Computed properties of CaPbS2 (R-3m)

The starting structure is that of PbS (Fm-3m), with half of the Pb replaced by Ca in one ordered arrangement.

PBEsol: plane-wave DFT (Quantum ESPRESSO), gave the structure
G0W0@PBE: many-body GW (VASP), at the PBEsol geometry
SevenNet-0: machine-learned potential, relaxed for itself
rSCAN: meta-GGA DFT (VASP), relaxed for itself

Computing times, on virtual CPUs of a shared server
Method | k-points | One run
PBEsol (Quantum ESPRESSO) | 9×9×9 | 3.8 min on 4 CPUs
rSCAN (VASP) | 9×9×9 | not given
HSE06 (VASP) | 5×5×5 | not given
G0W0@PBE (VASP) | 4×4×4 | not given
SevenNet-0 | n/a | under 1 s on 1 CPU
One run is the wall time to compute the 4-atom cell from scratch, at fixed geometry with those k-points, plus any analysis of its bands, orbitals and charges, which differs between methods.

The G0W0@PBE gap is rough, as its k-mesh is coarse. Spin-orbit coupling is left out of the properties listed below, though the crystal holds Pb. The formation energy's elemental references include the S8 molecule.

The crystal is trigonal (R-3m). Its primitive cell in JSON:
{"lattice_angstrom": [[-4.0694, 0.0, 0.0], [2.0347, -3.5242, 0.0], [2.0347, 1.1747, 6.7415]], "species": ["S", "S", "Ca", "Pb"], "fractional": [[0.5108, 0.7554, 0.2662], [0.4892, 0.2446, 0.7338], [0.0, 0.5, 0.5], [0.0, 0.0, 0.0]]}

Ca has 6 S at 2.83 Å; Pb has 6 S at 2.96 Å.

Property | Method and value
Band gap (eV) | PBEsol gives 1.61, G0W0@PBE gives 2.45, rSCAN gives 2.13
Formation energy (eV/atom) | PBEsol gives −1.372, SevenNet-0 gives −1.326
Volume per atom (Å³) | PBEsol gives 24.17, SevenNet-0 gives 25.37, rSCAN gives 24.84
Bulk modulus (GPa) | SevenNet-0 gives 54

In PBEsol the gap is direct; the valence edge is mainly S p; the conduction edge is mainly Pb p and S s.

At 0 K, SevenNet-0 finds no imaginary vibration in a supercell of 16 atoms.